NbReTe4 (Pmmn)

This crystal was derived from MoReTe4 (Pmmn; itself made from MoTe2 by substitution) by replacing Mo by Nb.

Method
Structure relaxed by rev-vdW-DF2 in the program VASP.

Computing times, on virtual CPUs of a shared Intel Xeon server
Method | k-points | One run
rev-vdW-DF2 (VASP) | 9×2×5 | 2.3 min on 12 CPUs
One run is the wall time to compute the 12-atom cell from scratch, at fixed geometry with those k-points, plus any analysis of its bands, orbitals and charges, which differs between methods.

Spin-orbit coupling is left out of the properties listed below, though the crystal holds Re and Te.

Structure
The crystal is orthorhombic (Pmmn). Its primitive cell in JSON:
{"lattice_angstrom": [[3.5651, 0.0, 0.0], [0.0, 14.0837, 0.0], [0.0, 0.0, 6.1431]], "species": ["Nb", "Nb", "Te", "Te", "Te", "Te", "Te", "Te", "Te", "Te", "Re", "Re"], "fractional": [[0.5, 0.5, 0.4218], [0.0, 0.0, 0.5782], [0.0, 0.1266, 0.9236], [0.5, 0.6266, 0.0764], [0.5, 0.3734, 0.0764], [0.0, 0.8734, 0.9236], [0.5, 0.1331, 0.4106], [0.0, 0.6331, 0.5894], [0.0, 0.3669, 0.5894], [0.5, 0.8669, 0.4106], [0.0, 0.5, 0.9088], [0.5, 0.0, 0.0912]]}

Nb has 6 Te at 2.77 to 2.78 Å; Re has 6 Te at 2.71 to 2.72 Å.

Properties
Property | rev-vdW-DF2
Band gap (eV) | 0.58
Formation energy (eV/atom) | −0.250
Volume per atom (Å³) | 25.70
Harmonic-mean electron mass (m_e) | 0.853

In rev-vdW-DF2 the gap is indirect; the valence edge is mainly Re d, Nb d and Te p; the conduction edge is mainly Re d.